Relaxed structures: CdO

In CdO, a fraction x of the Cd atoms was replaced by Mg. Every composition used one cell of 8 atoms with 4 of these sites, and the atoms and the lattice relaxed.

CdO (F-43m), relaxed in PBEsol (GPAW):
{"group": "F-43m", "cell": {"a": 5.048}, "sites": [["Cd", "4a", 0, 0, 0], ["O", "4c", 0.25, 0.25, 0.25]]}

MgCd3O4 (P-43m), relaxed in PBEsol (GPAW):
{"group": "P-43m", "cell": {"a": 4.925}, "sites": [["Cd", "3c", 0, 0.5, 0.5], ["Mg", "1a", 0, 0, 0], ["O", "4e", 0.2328, 0.2328, 0.2328]]}

MgCdO2 (P-4m2), relaxed in PBEsol (GPAW):
{"group": "P-4m2", "cell": {"a": 3.38, "c": 4.854}, "sites": [["Cd", "1c", 0.5, 0.5, 0.5], ["Mg", "1a", 0, 0, 0], ["O", "2g", 0, 0.5, 0.784]]}
